Relaxed structures: Y6Rh5Pd

One point defect at a time was put into Y6Rh5Pd: Y vacancy (next to 2 Pd and 6 Rh); Rh vacancy (site 2 of 3); Pd-on-Rh antisite (site 2 of 3). The perfect cell has 36 atoms. Its lattice was held, and the atoms relaxed.

Y6Rh5Pd (Cmmm), relaxed in PBEsol:
{"group": "Cmmm", "cell": {"a": 4.788, "b": 14.357, "c": 6.834}, "sites": [["Pd", "2c", 0, 0.5, 0.5], ["Rh", "2b", 0, 0.5, 0], ["Rh", "4i", 0, 0.1666, 0], ["Rh", "4j", 0, 0.1661, 0.5], ["Y", "4k", 0, 0, 0.247], ["Y", "8n", 0, 0.3319, 0.2494]]}

A neutral Y vacancy (next to 2 Pd and 6 Rh) in Y6Rh5Pd (Cmmm), 36-atom cell, relaxed in r2SCAN:
35
Lattice="-4.8371 0 6.8958 7.2556 -7.254 0 7.2556 7.254 0" pbc="T T T"
Rh 9.686 -2.408 0.041
Rh 9.686 2.408 0.041
Y 4.871 0 1.585
Y 4.955 -4.955 1.741
Y 7.252 -2.413 1.719
Y 2.335 -2.349 1.7
Y 2.335 2.349 1.7
Y 7.252 2.413 1.719
Y 4.955 4.955 1.741
Y 9.637 0 1.777
Rh 4.823 -2.421 3.389
Pd 2.549 0 3.428
Rh 4.823 2.421 3.389
Rh 2.435 -4.844 3.455
Rh 7.267 -4.685 3.509
Pd 7.287 0 3.5
Rh 7.267 4.685 3.509
Rh 2.435 4.844 3.455
Pd 11.837 0 3.62
Y -0.02 0 4.848
Y 4.84 -4.772 5.177
Y 2.413 -2.426 5.156
Y 7.259 -2.413 5.19
Y 4.828 0 5.172
Y 2.413 2.426 5.156
Y 7.259 2.413 5.19
Y 4.84 4.772 5.177
Y 9.676 0 5.608
Rh -2.227 0 6.781
Rh 2.408 0 6.837
Rh 2.422 -4.691 6.863
Rh -0.005 -2.429 6.874
Rh 7.087 0 6.878
Rh -0.005 2.429 6.874
Rh 2.422 4.691 6.863

A neutral Y vacancy (next to 2 Pd and 6 Rh) in Y6Rh5Pd (Cmmm), 36-atom cell, relaxed in PBEsol:
35
Lattice="-4.7884 0 6.8344 7.1825 -7.1787 0 7.1825 7.1787 0" pbc="T T T"
Rh 9.589 -2.383 0.042
Rh 9.589 2.383 0.042
Y 4.823 0 1.577
Y 4.908 -4.909 1.727
Y 7.179 -2.385 1.704
Y 2.314 -2.328 1.682
Y 2.314 2.328 1.682
Y 7.179 2.385 1.704
Y 4.908 4.909 1.727
Y 9.537 0 1.756
Rh 2.411 -4.797 3.427
Rh 4.775 -2.397 3.356
Pd 2.517 0 3.389
Rh 4.775 2.397 3.356
Rh 2.411 4.797 3.427
Rh 7.197 -4.633 3.477
Pd 7.218 0 3.475
Rh 7.197 4.633 3.477
Pd 11.71 0 3.595
Y -0.019 0 4.809
Y 4.792 -4.723 5.132
Y 2.389 -2.397 5.107
Y 7.186 -2.387 5.147
Y 4.777 0 5.122
Y 2.389 2.397 5.107
Y 7.186 2.387 5.147
Y 4.792 4.723 5.132
Y 9.576 0 5.563
Rh -2.2 0 6.719
Rh 2.398 -4.635 6.802
Rh -0.004 -2.403 6.813
Rh 2.38 0 6.772
Rh 7.007 0 6.813
Rh -0.004 2.403 6.813
Rh 2.398 4.635 6.802

A neutral Rh vacancy (site 2 of 3) in Y6Rh5Pd (Cmmm), 36-atom cell, relaxed in r2SCAN:
35
Lattice="-4.8371 0 6.8958 7.2556 -7.254 0 7.2556 7.254 0" pbc="T T T"
Rh 7.253 -4.837 0.02
Rh 4.836 -2.417 0.005
Rh 9.674 -2.411 0
Rh 2.419 -0.006 0
Rh 12.094 -0.002 0.002
Y 4.834 -4.815 1.726
Y 2.42 -2.457 1.72
Y 7.257 -2.437 1.725
Y 0.001 -0.002 1.707
Y 4.836 0.001 1.704
Y 9.676 0.014 1.7
Y 2.419 2.439 1.721
Y 7.261 2.44 1.713
Y 4.836 4.815 1.714
Rh 0 -2.414 3.448
Rh 9.678 -2.391 3.432
Pd 2.42 -0.021 3.435
Pd 7.256 0.003 3.448
Rh 0 2.414 3.448
Rh 4.852 2.414 3.417
Rh 2.403 -4.84 3.479
Rh 4.833 -2.391 3.464
Pd 4.835 7.233 3.461
Y 4.836 -4.815 5.175
Y 2.419 -2.439 5.182
Y 7.255 -2.437 5.171
Y -0.001 -0.002 5.189
Y 4.835 0.014 5.196
Y 9.675 0.001 5.192
Y 2.421 2.439 5.169
Y 7.25 2.44 5.183
Y 4.836 4.797 5.176
Rh 2.417 -0.002 6.894
Rh 0.002 2.417 6.876
Rh 2.42 4.837 6.891

A neutral Rh vacancy (site 2 of 3) in Y6Rh5Pd (Cmmm), 36-atom cell, relaxed in PBEsol:
35
Lattice="-4.7884 0 6.8344 7.1825 -7.1787 0 7.1825 7.1787 0" pbc="T T T"
Rh 7.179 -4.787 0.02
Rh 4.792 -2.389 0.005
Rh 9.577 -2.385 0
Rh 2.394 -0.006 0
Rh 11.976 -0.006 0.003
Y 4.784 -4.765 1.71
Y 2.396 -2.433 1.702
Y 7.183 -2.41 1.71
Y 0.001 -0.002 1.693
Y 4.787 0.001 1.688
Y 9.579 0.016 1.682
Y 2.395 2.413 1.706
Y 7.191 2.414 1.694
Y 4.788 4.765 1.699
Rh 0 -2.39 3.417
Rh 4.784 -2.363 3.433
Rh 9.581 -2.363 3.402
Pd 2.397 -0.021 3.405
Pd 7.183 0.007 3.417
Rh 0 2.387 3.417
Rh 4.806 2.386 3.38
Pd 4.785 7.157 3.429
Rh 2.377 -4.792 3.455
Y 4.787 -4.765 5.129
Y 2.395 -2.414 5.135
Y 7.182 -2.41 5.125
Y -0.001 -0.002 5.142
Y 9.578 0.001 5.146
Y 2.399 2.414 5.125
Y 7.174 2.414 5.14
Y 4.787 4.746 5.133
Y 4.786 0.016 5.152
Rh 2.389 -0.006 6.832
Rh 0.003 2.391 6.814
Rh 2.391 4.79 6.829

A neutral Pd-on-Rh antisite (site 2 of 3) in Y6Rh5Pd (Cmmm), 36-atom cell, relaxed in r2SCAN:
36
Lattice="-4.8371 0 6.8958 7.2556 -7.254 0 7.2556 7.254 0" pbc="T T T"
Rh 7.256 -4.836 0.008
Rh 4.834 -2.42 0.001
Rh 9.674 -2.419 0
Rh 2.419 -0.002 0
Rh 7.26 0.003 0
Rh 12.089 0.003 0
Pd 9.674 2.413 0
Y 4.853 -4.814 1.732
Y 2.418 -2.423 1.733
Y 7.254 -2.436 1.718
Y -0.003 -0.002 1.702
Y 4.84 0 1.698
Y 9.675 -0.018 1.716
Y 2.421 2.438 1.717
Y 7.238 2.439 1.729
Y 4.839 4.817 1.712
Rh 0 -2.41 3.448
Rh 4.837 -2.411 3.449
Rh 9.675 -2.411 3.447
Pd -2.418 0.002 3.449
Pd 2.418 0.002 3.447
Pd 7.256 -0.001 3.448
Rh 0 2.412 3.448
Rh 4.836 2.411 3.441
Rh 2.419 -4.843 3.455
Y 4.835 -4.816 5.179
Y 2.416 -2.437 5.184
Y 7.257 -2.436 5.177
Y 0.003 -0.002 5.194
Y 4.837 -0.018 5.18
Y 9.671 0 5.198
Y 2.403 2.44 5.164
Y 7.274 2.439 5.166
Y 4.838 4.831 5.162
Rh -0.001 2.418 6.887
Rh 2.422 4.834 6.894

A neutral Pd-on-Rh antisite (site 2 of 3) in Y6Rh5Pd (Cmmm), 36-atom cell, relaxed in PBEsol:
36
Lattice="-4.7884 0 6.8344 7.1825 -7.1787 0 7.1825 7.1787 0" pbc="T T T"
Rh 7.184 -4.786 0.007
Rh 4.784 -2.395 0.001
Rh 9.577 -2.394 0
Rh 2.394 -0.001 0
Rh 7.187 0.004 0
Rh 11.966 0.004 0
Pd 9.577 2.388 0
Y 4.804 -4.765 1.716
Y 2.393 -2.398 1.717
Y 7.181 -2.41 1.703
Y -0.003 -0.002 1.686
Y 4.791 0 1.683
Y 9.577 -0.018 1.7
Y 2.396 2.412 1.702
Y 7.165 2.413 1.714
Y 4.79 4.767 1.697
Pd 4.789 -7.176 3.418
Rh 0 -2.383 3.417
Rh 4.788 -2.385 3.418
Rh 9.577 -2.385 3.416
Pd 2.394 0.003 3.417
Pd 7.183 -0.002 3.417
Rh 0 2.385 3.417
Rh 4.787 2.384 3.412
Rh 9.578 2.384 3.423
Y 4.787 -4.766 5.133
Y 2.392 -2.412 5.137
Y 7.184 -2.41 5.132
Y 0.003 -0.002 5.149
Y 4.788 -0.018 5.134
Y 2.378 2.414 5.118
Y 7.2 2.413 5.12
Y 4.789 4.781 5.117
Y 9.574 0 5.151
Rh -0.001 2.393 6.827
Rh 2.398 4.783 6.833
